Relaxed structures: BaZn2As2

The outermost plane of As on both faces of a (101) film of BaZn2As2 was replaced by P or Bi. The film has 10 atoms in its cell. They relaxed, at the in-plane lattice that an earlier step gave it.

A (101) film of BaZn2As2, about 8 Å thick (on the ordered crystal's own axes), relaxed in PBEsol (GPAW):
10
Lattice="4.0814 0 0 -2.0407 6.9694 0 0 0 19.7533" pbc="T T F"
As 0 5.945 6.492
Zn 2.041 4.799 7.054
Ba 0 1.077 8.034
Zn 0 5.073 8.88
As 2.041 3.502 9.211
As 2.041 0.086 10.542
Zn 2.041 5.484 10.874
Ba 0 2.51 11.719
Zn 0 5.757 12.699
As 2.041 4.612 13.262

A (101) film of BaZn2As2, about 8 Å thick (on the ordered crystal's own axes), with P for the outermost As, relaxed in PBEsol (GPAW):
10
Lattice="4.0814 0 0 -2.0407 6.9694 0 0 0 19.7528" pbc="T T F"
P 0 5.978 6.653
Zn 2.041 4.889 7.009
Ba 0 1.071 8.049
Zn 0 5.083 8.9
As 2.041 3.515 9.151
As 2.041 0.072 10.602
Zn 2.041 5.474 10.853
Ba 0 2.516 11.704
Zn 0 5.667 12.743
P 2.041 4.578 13.1

A (101) film of BaZn2As2, about 8 Å thick (on the ordered crystal's own axes), with Bi for the outermost As, relaxed in PBEsol (GPAW):
10
Lattice="4.0814 0 0 -2.0407 6.9694 0 0 0 19.7528" pbc="T T F"
Bi 0 5.685 6.032
Zn 2.041 4.52 7.209
Ba 0 1.143 7.93
Zn 0 5.004 8.853
As 2.041 3.453 9.414
As 2.041 0.134 10.338
Zn 2.041 5.553 10.9
Ba 0 2.444 11.822
Zn 0 6.037 12.544
Bi 2.041 4.871 13.721
